Relaxed structures: Zr4N

In Zr4N, every N atom was replaced by C or P. Each began in the structure of Zr4N, and the atoms and the lattice relaxed within its symmetry.

Zr4N (Pm-3m), relaxed in PBEsol (VASP):
{"group": "Pm-3m", "cell": {"a": 4.511}, "sites": [["N", "1b", 0.5, 0.5, 0.5], ["Zr", "1a", 0, 0, 0], ["Zr", "3c", 0, 0.5, 0.5]]}

Zr4N (Pm-3m), relaxed in WC (GPAW):
{"group": "Pm-3m", "cell": {"a": 4.51}, "sites": [["N", "1b", 0.5, 0.5, 0.5], ["Zr", "1a", 0, 0, 0], ["Zr", "3c", 0, 0.5, 0.5]]}

Zr4N (Pm-3m), relaxed in OFR2 (VASP):
{"group": "Pm-3m", "cell": {"a": 4.535}, "sites": [["N", "1b", 0.5, 0.5, 0.5], ["Zr", "1a", 0, 0, 0], ["Zr", "3c", 0, 0.5, 0.5]]}

Zr4N (Pm-3m), relaxed in HSE06 (VASP):
{"group": "Pm-3m", "cell": {"a": 4.545}, "sites": [["N", "1b", 0.5, 0.5, 0.5], ["Zr", "1a", 0, 0, 0], ["Zr", "3c", 0, 0.5, 0.5]]}

Zr4C (Pm-3m), relaxed in PBEsol (VASP):
{"group": "Pm-3m", "cell": {"a": 4.576}, "sites": [["C", "1b", 0.5, 0.5, 0.5], ["Zr", "1a", 0, 0, 0], ["Zr", "3c", 0, 0.5, 0.5]]}

Zr4P (Pm-3m), unstable to distortion according to a learned potential, relaxed in PBEsol (VASP):
{"group": "Pm-3m", "cell": {"a": 4.862}, "sites": [["P", "1b", 0.5, 0.5, 0.5], ["Zr", "1a", 0, 0, 0], ["Zr", "3c", 0, 0.5, 0.5]]}

Zr4P (Pm-3m), unstable to distortion according to a learned potential, relaxed in WC (GPAW):
{"group": "Pm-3m", "cell": {"a": 4.864}, "sites": [["P", "1b", 0.5, 0.5, 0.5], ["Zr", "1a", 0, 0, 0], ["Zr", "3c", 0, 0.5, 0.5]]}

Zr4P (Pm-3m), unstable to distortion according to a learned potential, relaxed in OFR2 (VASP):
{"group": "Pm-3m", "cell": {"a": 4.882}, "sites": [["P", "1b", 0.5, 0.5, 0.5], ["Zr", "1a", 0, 0, 0], ["Zr", "3c", 0, 0.5, 0.5]]}

Zr4P (Pm-3m), unstable to distortion according to a learned potential, relaxed in HSE06 (VASP):
{"group": "Pm-3m", "cell": {"a": 4.895}, "sites": [["P", "1b", 0.5, 0.5, 0.5], ["Zr", "1a", 0, 0, 0], ["Zr", "3c", 0, 0.5, 0.5]]}
